Relaxed structures: Cd4ZnSSe4

In Cd4ZnSSe4, every Cd atom was replaced by Mg, Hg or Pb. Each began in the structure of Cd4ZnSSe4, and the atoms and the lattice relaxed within its symmetry.

Mg4ZnSSe4 (R3m), relaxed in PBEsol:
{"group": "R3m", "cell": {"a": 4.109, "c": 50.528}, "sites": [["Mg", "3a", 0, 0, 0.0031], ["Mg", "3a", 0, 0, 0.1983], ["Mg", "3a", 0, 0, 0.3995], ["Mg", "3a", 0, 0, 0.6007], ["S", "3a", 0, 0, 0.0515], ["Se", "3a", 0, 0, 0.2491], ["Se", "3a", 0, 0, 0.4505], ["Se", "3a", 0, 0, 0.6515], ["Se", "3a", 0, 0, 0.8471], ["Zn", "3a", 0, 0, 0.7988]]}

Hg4ZnSSe4 (R3m), relaxed in PBEsol:
{"group": "R3m", "cell": {"a": 4.223, "c": 52.037}, "sites": [["Hg", "3a", 0, 0, 0.3995], ["Hg", "3a", 0, 0, 0.5988], ["Hg", "3a", 0, 0, 0.8025], ["Hg", "3a", 0, 0, 0.9964], ["S", "3a", 0, 0, 0.9479], ["Se", "3a", 0, 0, 0.1547], ["Se", "3a", 0, 0, 0.349], ["Se", "3a", 0, 0, 0.5478], ["Se", "3a", 0, 0, 0.752], ["Zn", "3a", 0, 0, 0.2015]]}

Pb4ZnSSe4 (R3m), unstable to distortion according to a learned potential, relaxed in PBEsol:
{"group": "R3m", "cell": {"a": 4.097, "c": 67.278}, "sites": [["Pb", "3a", 0, 0, 0.3999], ["Pb", "3a", 0, 0, 0.5929], ["Pb", "3a", 0, 0, 0.8054], ["Pb", "3a", 0, 0, 0.9945], ["S", "3a", 0, 0, 0.9467], ["Se", "3a", 0, 0, 0.1615], ["Se", "3a", 0, 0, 0.3509], ["Se", "3a", 0, 0, 0.5422], ["Se", "3a", 0, 0, 0.7563], ["Zn", "3a", 0, 0, 0.1997]]}

Hg4ZnSSe4 (R3m), held on the lattice of Cd4ZnSSe4, relaxed in r2SCAN:
{"group": "R3m", "cell": {"a": 4.228, "c": 52.112}, "sites": [["Hg", "3a", 0, 0, 0.3995], ["Hg", "3a", 0, 0, 0.5987], ["Hg", "3a", 0, 0, 0.8025], ["Hg", "3a", 0, 0, 0.9964], ["S", "3a", 0, 0, 0.9478], ["Se", "3a", 0, 0, 0.1549], ["Se", "3a", 0, 0, 0.349], ["Se", "3a", 0, 0, 0.5476], ["Se", "3a", 0, 0, 0.7521], ["Zn", "3a", 0, 0, 0.2016]]}

Hg4ZnSSe4 (R3m), held on the lattice of Cd4ZnSSe4, relaxed in PBEsol:
{"group": "R3m", "cell": {"a": 4.195, "c": 51.655}, "sites": [["Hg", "3a", 0, 0, 0.0037], ["Hg", "3a", 0, 0, 0.1975], ["Hg", "3a", 0, 0, 0.4012], ["Hg", "3a", 0, 0, 0.6006], ["S", "3a", 0, 0, 0.0522], ["Se", "3a", 0, 0, 0.248], ["Se", "3a", 0, 0, 0.4523], ["Se", "3a", 0, 0, 0.651], ["Se", "3a", 0, 0, 0.8452], ["Zn", "3a", 0, 0, 0.7983]]}
